Tetragonal Ta2Ru4NiIr from first principles

Ta2Ru4NiIr was built from TaRu2Ni (P4/mmm) by making a 1 + 1 superlattice of Ni and Co (001) planes, then replacing Co by Ir.

How was it computed?
VASP relaxed the cell in r2SCAN, with PBE PAW potentials (Ni, Ru_pv, Ta_pv, Ir), a 500 eV cutoff, Gaussian smearing of 0.1 eV. A copy was also relaxed with the machine-learned potential SevenNet-0.

Computing times, on virtual CPUs of a shared AMD EPYC server
Method | k-points | One run
r2SCAN (VASP) | 10×10×5 | 3.6 min on 6 CPUs
TM (VASP) | 10×10×5 | 5.9 min on 4 CPUs
SevenNet-0 | n/a | under 1 s on 1 CPU
One run is the wall time to compute the 8-atom cell from scratch, at fixed geometry with those k-points, plus any analysis of its bands, orbitals and charges, which differs between methods.

The properties listed below are for a state with no moment on Ni. The density of states is a broadened average over interpolated bands, and can be 20% or more from the value at the Fermi level itself.

Where are the atoms?
The crystal is tetragonal (P4/mmm). Its primitive cell in POSCAR format:
Ta2Ru4NiIr
1.0
0 2.7315 -2.7315
0 2.7315 2.7315
7.6257 0 0
Ir Ni Ru Ta
1 1 4 2
Direct
0.5 0.5 0
0.5 0.5 0.5
0 0.5 0.2571
0 0.5 0.7429
0.5 0 0.2571
0.5 0 0.7429
0 0 0
0 0 0.5

What does the calculation predict?
Method | Formation energy (eV/atom) | Volume per atom (Å³) | Bulk modulus (GPa) | Density of states at E_F (states/eV per atom)
r2SCAN | −0.346 | 14.22 | n/a | 0.94
SevenNet-0 | −0.278 | 14.57 | 268 | n/a

It has no band gap in r2SCAN, and the states at the Fermi level are mainly Ru d.

What is known of its stability?
At 0 K, SevenNet-0 finds no imaginary vibration in a supercell of 32 atoms.